Relaxed structures: Au5AgZn4

In Au5AgZn4, one Zn atom in 16 (8-fold site) was replaced by Mg, In or Sn. All runs used one cell of 40 atoms, in which the atoms and the lattice relaxed.

Au5AgZn4 (P4/mmm), relaxed in PBEsol:
{"group": "P4/mmm", "cell": {"a": 3.038, "c": 16.916}, "sites": [["Ag", "1a", 0, 0, 0], ["Au", "1d", 0.5, 0.5, 0.5], ["Au", "2h", 0.5, 0.5, 0.1127], ["Au", "2h", 0.5, 0.5, 0.3045], ["Zn", "2g", 0, 0, 0.2067], ["Zn", "2g", 0, 0, 0.4023]]}

Au5AgZn4 (P4/mmm), relaxed in r2SCAN+rVV10:
{"group": "P4/mmm", "cell": {"a": 3.044, "c": 16.957}, "sites": [["Ag", "1a", 0, 0, 0], ["Au", "1d", 0.5, 0.5, 0.5], ["Au", "2h", 0.5, 0.5, 0.1136], ["Au", "2h", 0.5, 0.5, 0.305], ["Zn", "2g", 0, 0, 0.2075], ["Zn", "2g", 0, 0, 0.4026]]}

Mg substituting for Zn (8-fold site) in Au5AgZn4 (P4/mmm), 1 in 16, relaxed in r2SCAN:
{"group": "I4mm", "cell": {"a": 6.152, "c": 33.962}, "sites": [["Ag", "2a", 0, 0, 0.5003], ["Ag", "2a", 0, 0, 0.9993], ["Ag", "4b", 0, 0.5, 0.4998], ["Au", "8c", 0.2455, 0.2455, 0.6517], ["Au", "8c", 0.2466, 0.2466, 0.7509], ["Au", "8c", 0.2468, 0.2468, 0.0567], ["Au", "8c", 0.2483, 0.2483, 0.3478], ["Au", "8c", 0.2498, 0.2498, 0.4429], ["Mg", "2a", 0, 0, 0.2012], ["Zn", "2a", 0, 0, 0.1053], ["Zn", "2a", 0, 0, 0.2978], ["Zn", "2a", 0, 0, 0.3966], ["Zn", "2a", 0, 0, 0.6008], ["Zn", "2a", 0, 0, 0.7016], ["Zn", "2a", 0, 0, 0.8009], ["Zn", "2a", 0, 0, 0.8962], ["Zn", "4b", 0, 0.5, 0.1033], ["Zn", "4b", 0, 0.5, 0.2014], ["Zn", "4b", 0, 0.5, 0.2992], ["Zn", "4b", 0, 0.5, 0.3964]]}

Mg substituting for Zn (8-fold site) in Au5AgZn4 (P4/mmm), 1 in 16, relaxed in PBEsol:
{"group": "I4mm", "cell": {"a": 6.092, "c": 33.839}, "sites": [["Ag", "2a", 0, 0, 0.5003], ["Ag", "2a", 0, 0, 0.9992], ["Ag", "4b", 0, 0.5, 0.4998], ["Au", "8c", 0.2454, 0.2454, 0.6512], ["Au", "8c", 0.2463, 0.2463, 0.751], ["Au", "8c", 0.247, 0.247, 0.0559], ["Au", "8c", 0.2483, 0.2483, 0.3482], ["Au", "8c", 0.2497, 0.2497, 0.4437], ["Mg", "2a", 0, 0, 0.201], ["Zn", "2a", 0, 0, 0.1046], ["Zn", "2a", 0, 0, 0.298], ["Zn", "2a", 0, 0, 0.3971], ["Zn", "2a", 0, 0, 0.6004], ["Zn", "2a", 0, 0, 0.7013], ["Zn", "2a", 0, 0, 0.8012], ["Zn", "2a", 0, 0, 0.8967], ["Zn", "4b", 0, 0.5, 0.1027], ["Zn", "4b", 0, 0.5, 0.2011], ["Zn", "4b", 0, 0.5, 0.2994], ["Zn", "4b", 0, 0.5, 0.3969]]}

In substituting for Zn (8-fold site) in Au5AgZn4 (P4/mmm), 1 in 16, relaxed in r2SCAN:
{"group": "I4mm", "cell": {"a": 6.143, "c": 34.328}, "sites": [["Ag", "2a", 0, 0, 0.4999], ["Ag", "2a", 0, 0, 0.9989], ["Ag", "4b", 0, 0.5, 0.4994], ["Au", "8c", 0.2426, 0.2426, 0.65], ["Au", "8c", 0.2431, 0.2431, 0.7526], ["Au", "8c", 0.2473, 0.2473, 0.0557], ["Au", "8c", 0.2484, 0.2484, 0.3486], ["Au", "8c", 0.2498, 0.2498, 0.4431], ["In", "2a", 0, 0, 0.2012], ["Zn", "2a", 0, 0, 0.1031], ["Zn", "2a", 0, 0, 0.2996], ["Zn", "2a", 0, 0, 0.3973], ["Zn", "2a", 0, 0, 0.5996], ["Zn", "2a", 0, 0, 0.7013], ["Zn", "2a", 0, 0, 0.8022], ["Zn", "2a", 0, 0, 0.8968], ["Zn", "4b", 0, 0.5, 0.1018], ["Zn", "4b", 0, 0.5, 0.2013], ["Zn", "4b", 0, 0.5, 0.3004], ["Zn", "4b", 0, 0.5, 0.397]]}

In substituting for Zn (8-fold site) in Au5AgZn4 (P4/mmm), 1 in 16, relaxed in PBEsol:
{"group": "I4mm", "cell": {"a": 6.097, "c": 34.051}, "sites": [["Ag", "2a", 0, 0, 0.4999], ["Ag", "2a", 0, 0, 0.9989], ["Ag", "4b", 0, 0.5, 0.4994], ["Au", "8c", 0.2426, 0.2426, 0.6496], ["Au", "8c", 0.2431, 0.2431, 0.7526], ["Au", "8c", 0.2473, 0.2473, 0.055], ["Au", "8c", 0.2483, 0.2483, 0.349], ["Au", "8c", 0.2497, 0.2497, 0.4438], ["In", "2a", 0, 0, 0.201], ["Zn", "2a", 0, 0, 0.1027], ["Zn", "2a", 0, 0, 0.2997], ["Zn", "2a", 0, 0, 0.3978], ["Zn", "2a", 0, 0, 0.5992], ["Zn", "2a", 0, 0, 0.7011], ["Zn", "2a", 0, 0, 0.8024], ["Zn", "2a", 0, 0, 0.8973], ["Zn", "4b", 0, 0.5, 0.1013], ["Zn", "4b", 0, 0.5, 0.2011], ["Zn", "4b", 0, 0.5, 0.3006], ["Zn", "4b", 0, 0.5, 0.3975]]}

Sn substituting for Zn (8-fold site) in Au5AgZn4 (P4/mmm), 1 in 16, relaxed in r2SCAN:
{"group": "I4mm", "cell": {"a": 6.177, "c": 34.084}, "sites": [["Ag", "2a", 0, 0, 0.4998], ["Ag", "2a", 0, 0, 0.9987], ["Ag", "4b", 0, 0.5, 0.4993], ["Au", "8c", 0.2407, 0.2407, 0.6494], ["Au", "8c", 0.2412, 0.2412, 0.7531], ["Au", "8c", 0.2469, 0.2469, 0.0554], ["Au", "8c", 0.248, 0.248, 0.3489], ["Au", "8c", 0.2496, 0.2496, 0.4431], ["Sn", "2a", 0, 0, 0.2014], ["Zn", "2a", 0, 0, 0.1025], ["Zn", "2a", 0, 0, 0.3], ["Zn", "2a", 0, 0, 0.3976], ["Zn", "2a", 0, 0, 0.5985], ["Zn", "2a", 0, 0, 0.7014], ["Zn", "2a", 0, 0, 0.8029], ["Zn", "2a", 0, 0, 0.8972], ["Zn", "4b", 0, 0.5, 0.1014], ["Zn", "4b", 0, 0.5, 0.2012], ["Zn", "4b", 0, 0.5, 0.3006], ["Zn", "4b", 0, 0.5, 0.3974]]}

Sn substituting for Zn (8-fold site) in Au5AgZn4 (P4/mmm), 1 in 16, relaxed in PBEsol:
{"group": "I4mm", "cell": {"a": 6.14, "c": 33.71}, "sites": [["Ag", "2a", 0, 0, 0.5], ["Ag", "2a", 0, 0, 0.9985], ["Ag", "4b", 0, 0.5, 0.4993], ["Au", "8c", 0.2404, 0.2404, 0.6491], ["Au", "8c", 0.2412, 0.2412, 0.7531], ["Au", "8c", 0.2464, 0.2464, 0.0548], ["Au", "8c", 0.248, 0.248, 0.3492], ["Au", "8c", 0.2492, 0.2492, 0.4438], ["Sn", "2a", 0, 0, 0.2012], ["Zn", "2a", 0, 0, 0.1024], ["Zn", "2a", 0, 0, 0.2999], ["Zn", "2a", 0, 0, 0.398], ["Zn", "2a", 0, 0, 0.5978], ["Zn", "2a", 0, 0, 0.7013], ["Zn", "2a", 0, 0, 0.8032], ["Zn", "2a", 0, 0, 0.8977], ["Zn", "4b", 0, 0.5, 0.1009], ["Zn", "4b", 0, 0.5, 0.201], ["Zn", "4b", 0, 0.5, 0.3008], ["Zn", "4b", 0, 0.5, 0.3979]]}

Sn substituting for Zn (8-fold site) in Au5AgZn4 (P4/mmm), 1 in 16, relaxed in r2SCAN+rVV10:
{"group": "I4mm", "cell": {"a": 6.141, "c": 33.907}, "sites": [["Ag", "2a", 0, 0, 0.4998], ["Ag", "2a", 0, 0, 0.9987], ["Ag", "4b", 0, 0.5, 0.4993], ["Au", "8c", 0.241, 0.241, 0.6494], ["Au", "8c", 0.2415, 0.2415, 0.7531], ["Au", "8c", 0.2471, 0.2471, 0.0552], ["Au", "8c", 0.2481, 0.2481, 0.349], ["Au", "8c", 0.2496, 0.2496, 0.4433], ["Sn", "2a", 0, 0, 0.2013], ["Zn", "2a", 0, 0, 0.1024], ["Zn", "2a", 0, 0, 0.3], ["Zn", "2a", 0, 0, 0.3977], ["Zn", "2a", 0, 0, 0.5986], ["Zn", "2a", 0, 0, 0.7014], ["Zn", "2a", 0, 0, 0.8029], ["Zn", "2a", 0, 0, 0.8972], ["Zn", "4b", 0, 0.5, 0.1013], ["Zn", "4b", 0, 0.5, 0.2012], ["Zn", "4b", 0, 0.5, 0.3007], ["Zn", "4b", 0, 0.5, 0.3975]]}
